Ce2TeI2 (R-3m)

The starting structure is that of La2TeI2 (R-3m), with La replaced by Ce.

We optimised the atoms and lattice with plane-wave PBE+D3(BJ) in VASP, keeping the symmetry. We then ran all-electron LDA (VWN) (FLEUR) on the result.

Computing times, on virtual CPUs of a shared server
Method | k-points | One run
PBE+D3(BJ) (VASP) | 10×10×10 | not given
LDA (VWN) (FLEUR) | 10×10×10 | 6.4 min on 8 CPUs
One run is the wall time to compute the 5-atom cell from scratch, at fixed geometry with those k-points, plus any analysis of its bands, orbitals and charges, which differs between methods.

The density of states is a broadened average over interpolated bands, and can be 20% or more from the value at the Fermi level itself. The formation energy's elemental references include the I2 molecule. The spins were started parallel, and another order may lie lower. The k-mesh alone can make changes of about 3% in the density of states, so its trend here is hardly resolved.

Property | PBE+D3(BJ) | LDA (VWN)
Formation energy (eV/atom) | −1.457 | n/a
Spin moment per atom (μB) | 0.46 | 0.45
Volume per atom (Å³) | 35.61 | n/a
Density of states at E_F (states/eV per atom) | 2.59 | 3.39

It has no band gap in PBE+D3(BJ), and the states at the Fermi level are mainly Ce f.

data_Ce2TeI2
_symmetry_space_group_name_H-M 'R-3m'
_symmetry_Int_Tables_number 166
_cell_length_a 4.354
_cell_length_b 4.354
_cell_length_c 32.534
_cell_angle_alpha 90
_cell_angle_beta 90
_cell_angle_gamma 120
loop_
_atom_site_label
_atom_site_fract_x
_atom_site_fract_y
_atom_site_fract_z
Te1 0 0 0.5
I1 0 0 0.2837
Ce1 0 0 0.1115